Computed properties of MoNi3Ge2Si2 (Amm2)

MoNi3Ge2Si2 was built from CoNi3Ge2Si2 (Amm2; itself made from NiSi by substitution) by replacing Co by Mo.

VASP relaxed the cell in r2SCAN, with PBE PAW potentials (Si, Ni, Ge_d, Mo_sv), a 500 eV cutoff, Gaussian smearing of 0.1 eV. A copy was also relaxed with PBEsol (VASP) and the machine-learned potential SevenNet-0.

Computing times, on virtual CPUs of a shared AMD EPYC server
Method | k-points | One run
r2SCAN (VASP) | 13×8×8 | not given
r2SCAN (GPAW) | 13×8×8 | 5.1 min on 8 CPUs
PBEsol (VASP) | 13×8×8 | not given
rMS-RPBEl (VASP) | 13×8×8 | not given
MS2 (VASP) | 13×8×8 | not given
SevenNet-0 | n/a | under 1 s on 1 CPU
One run is the wall time to compute the 8-atom cell from scratch, at fixed geometry with those k-points, plus any analysis of its bands, orbitals and charges, which differs between methods.

The properties listed below are for a state with no moment on Ni. The density of states is a broadened average over interpolated bands, and can be 20% or more from the value at the Fermi level itself.

The crystal is orthorhombic (Amm2). Its primitive cell in JSON:
{"lattice_angstrom": [[3.3785, 0.0, 0.0], [0.0, 3.1269, 4.9094], [0.0, -3.1269, 4.9094]], "species": ["Si", "Si", "Mo", "Ni", "Ni", "Ni", "Ge", "Ge"], "fractional": [[0.5, 0.8254, 0.8254], [0.5, 0.334, 0.334], [0.5, 0.0697, 0.0697], [0.0, 0.1956, 0.6408], [0.0, 0.6408, 0.1956], [0.5, 0.584, 0.584], [0.0, 0.4305, 0.92], [0.0, 0.92, 0.4305]]}

Formation energy (eV/atom): r2SCAN gives −0.129, PBEsol gives −0.258, SevenNet-0 gives −0.327
Volume per atom (Å³): r2SCAN gives 12.97, PBEsol gives 12.82, SevenNet-0 gives 13.18
Bulk modulus (GPa): SevenNet-0 gives 179
Density of states at E_F (states/eV per atom): r2SCAN gives 0.54, PBEsol gives 0.59

It has no band gap in r2SCAN, and the states at the Fermi level are mainly Ni d and Mo d.

At 0 K, SevenNet-0 finds no imaginary vibration in a supercell of 16 atoms.